K10N3Br (P-6m2)

K10N3Br was modelled from Li10N3Cl (P-6m2; itself made from Li10N3Br by substitution) by replacing Li by Ag, then replacing Ag by K, then replacing Cl by Br.

VASP relaxed the cell in PBEsol, with PBE PAW potentials (N, K_sv, Br), a 520 eV cutoff, Gaussian smearing of 0.1 eV. A copy was also relaxed with the machine-learned potential PET-OMAD-S.

Computing times, on virtual CPUs of a shared server
Method | k-points | One run
PBEsol (VASP) | 3×3×6 | 2.8 min on 4 CPUs
r2SCAN (VASP) | 3×3×6 | 6 min on 6 CPUs
PET-OMAD-S | n/a | under 1 s on 1 CPU
One run is the wall time to compute the 14-atom cell from scratch, at fixed geometry with those k-points, plus any analysis of its bands, orbitals and charges, which differs between methods.

A machine-learned potential finds that this structure, once disturbed, distorts and gains at least 20 meV per atom. The formation energy's elemental references include the Br2 molecule.

The crystal is hexagonal, P-6m2 (No. 187), with a = 10.334 Å, c = 5.410 Å. Its sites are K 3j (0.0982, 0.5491, 0), 3j (0.3506, 0.1753, 0), 3k (0.1577, 0.3154, 1/2), 1a (0, 0, 0); N 3j (0.1562, 0.3124, 0); Br 1f (2/3, 1/3, 1/2).

At 0 K, local-orbital PW91 in the program SIESTA finds it unstable, with imaginary vibration at the zone centre (down to 39i cm⁻¹). In PBEsol it is unstable against its elements.

Property | Method and value
Formation energy (eV/atom) | PBEsol gives 0.161, PET-OMAD-S gives 0.159
Volume per atom (Å³) | PBEsol gives 35.74, PET-OMAD-S gives 35.55
Highest TO phonon at Γ (cm⁻¹) | PET-OMAD-S gives 269

It has no band gap in PBEsol. Local-orbital PW91 in the program SIESTA disagrees on the formation energy, giving −0.017 eV/atom.